Relaxed structures: CoCuSi2

The outermost plane of Cu on both faces of a (010) film of CoCuSi2 was replaced by Li, Ag or Au. The film has 16 atoms in its cell. They relaxed, at the in-plane lattice that an earlier step gave it.

A (010) film of CoCuSi2, about 11 Å thick (on the ordered crystal's own axes), relaxed in PBEsol:
16
Lattice="5.18 0 0 0 3.3248 0 0 0 23.5721" pbc="T T F"
Cu 4.988 1.662 6.783
Si 3.396 0 7.175
Si 1.725 1.662 8.15
Co 0.095 0 8.589
Co 2.695 0 9.353
Si 4.288 1.662 9.799
Si 0.931 0 10.72
Cu 2.602 1.662 11.435
Cu 0.012 1.662 12.137
Si 3.521 0 12.852
Si 1.698 1.662 13.773
Co 0.105 0 14.219
Co 2.685 0 14.984
Si 4.315 1.662 15.422
Si 0.806 0 16.398
Cu 2.398 1.662 16.789

A (010) film of CoCuSi2, about 11 Å thick (on the ordered crystal's own axes), relaxed in r2SCAN:
16
Lattice="5.18 0 0 0 3.3248 0 0 0 23.5721" pbc="T T F"
Cu 4.994 1.662 6.742
Si 3.394 0 7.144
Si 1.734 1.662 8.097
Co 0.085 0 8.572
Co 2.684 0 9.319
Si 4.29 1.662 9.793
Si 0.929 0 10.693
Cu 2.61 1.662 11.442
Cu 0.02 1.662 12.13
Si 3.519 0 12.879
Si 1.7 1.662 13.779
Co 0.094 0 14.253
Co 2.675 0 15
Si 4.324 1.662 15.475
Si 0.804 0 16.428
Cu 2.404 1.662 16.83

A (010) film of CoCuSi2, about 11 Å thick (on the ordered crystal's own axes), with Li for the outermost Cu, relaxed in PBEsol:
16
Lattice="5.18 0 0 0 3.3248 0 0 0 23.0069" pbc="T T F"
Li 5.132 1.662 6.057
Si 3.333 0 6.953
Si 1.713 1.662 7.924
Co 0.083 0 8.268
Co 2.689 0 9.133
Si 4.279 1.662 9.484
Si 0.898 0 10.439
Cu 2.591 1.662 11.156
Cu 0.001 1.662 11.851
Si 3.488 0 12.568
Si 1.689 1.662 13.523
Co 0.099 0 13.874
Co 2.673 0 14.739
Si 4.303 1.662 15.083
Si 0.743 0 16.054
Li 2.542 1.662 16.95

A (010) film of CoCuSi2, about 11 Å thick (on the ordered crystal's own axes), with Li for the outermost Cu, relaxed in r2SCAN:
16
Lattice="5.18 0 0 0 3.3248 0 0 0 23.0069" pbc="T T F"
Li 5.12 1.662 6.004
Si 3.327 0 6.919
Si 1.723 1.662 7.868
Co 0.079 0 8.254
Co 2.683 0 9.097
Si 4.284 1.662 9.477
Si 0.901 0 10.411
Cu 2.603 1.662 11.161
Cu 0.013 1.662 11.846
Si 3.491 0 12.596
Si 1.694 1.662 13.53
Co 0.093 0 13.91
Co 2.669 0 14.753
Si 4.313 1.662 15.139
Si 0.737 0 16.088
Li 2.53 1.662 17.003

A (010) film of CoCuSi2, about 11 Å thick (on the ordered crystal's own axes), with Ag for the outermost Cu, relaxed in PBEsol:
16
Lattice="5.18 0 0 0 3.3248 0 0 0 23.0069" pbc="T T F"
Ag 5.095 1.662 6.185
Si 3.313 0 6.892
Si 1.731 1.662 7.911
Co 0.08 0 8.297
Co 2.695 0 9.093
Si 4.286 1.662 9.516
Si 0.921 0 10.437
Cu 2.598 1.662 11.156
Cu 0.008 1.662 11.851
Si 3.511 0 12.569
Si 1.696 1.662 13.491
Co 0.105 0 13.914
Co 2.67 0 14.71
Si 4.321 1.662 15.096
Si 0.723 0 16.114
Ag 2.505 1.662 16.822

A (010) film of CoCuSi2, about 11 Å thick (on the ordered crystal's own axes), with Ag for the outermost Cu, relaxed in r2SCAN:
16
Lattice="5.18 0 0 0 3.3248 0 0 0 23.0069" pbc="T T F"
Ag 5.104 1.662 6.125
Si 3.301 0 6.861
Si 1.742 1.662 7.861
Co 0.072 0 8.28
Co 2.686 0 9.062
Si 4.289 1.662 9.509
Si 0.919 0 10.41
Cu 2.606 1.662 11.163
Cu 0.016 1.662 11.844
Si 3.509 0 12.596
Si 1.699 1.662 13.498
Co 0.096 0 13.945
Co 2.662 0 14.727
Si 4.332 1.662 15.146
Si 0.711 0 16.146
Ag 2.514 1.662 16.882

A (010) film of CoCuSi2, about 11 Å thick (on the ordered crystal's own axes), with Au for the outermost Cu, relaxed in PBEsol:
16
Lattice="5.18 0 0 0 3.3248 0 0 0 23.0069" pbc="T T F"
Au 5.054 1.662 6.25
Si 3.332 0 6.824
Si 1.723 1.662 7.866
Co 0.08 0 8.319
Co 2.696 0 9.034
Si 4.288 1.662 9.528
Si 0.941 0 10.426
Cu 2.605 1.662 11.155
Cu 0.015 1.662 11.852
Si 3.531 0 12.581
Si 1.698 1.662 13.479
Co 0.106 0 13.973
Co 2.67 0 14.688
Si 4.313 1.662 15.141
Si 0.742 0 16.183
Au 2.464 1.662 16.757

A (010) film of CoCuSi2, about 11 Å thick (on the ordered crystal's own axes), with Au for the outermost Cu, relaxed in r2SCAN:
16
Lattice="5.18 0 0 0 3.3248 0 0 0 23.0069" pbc="T T F"
Au 5.059 1.662 6.204
Si 3.327 0 6.784
Si 1.737 1.662 7.805
Co 0.071 0 8.302
Co 2.685 0 8.996
Si 4.29 1.662 9.522
Si 0.939 0 10.396
Cu 2.612 1.662 11.162
Cu 0.022 1.662 11.845
Si 3.529 0 12.611
Si 1.7 1.662 13.485
Co 0.095 0 14.011
Co 2.661 0 14.705
Si 4.327 1.662 15.202
Si 0.737 0 16.222
Au 2.469 1.662 16.803
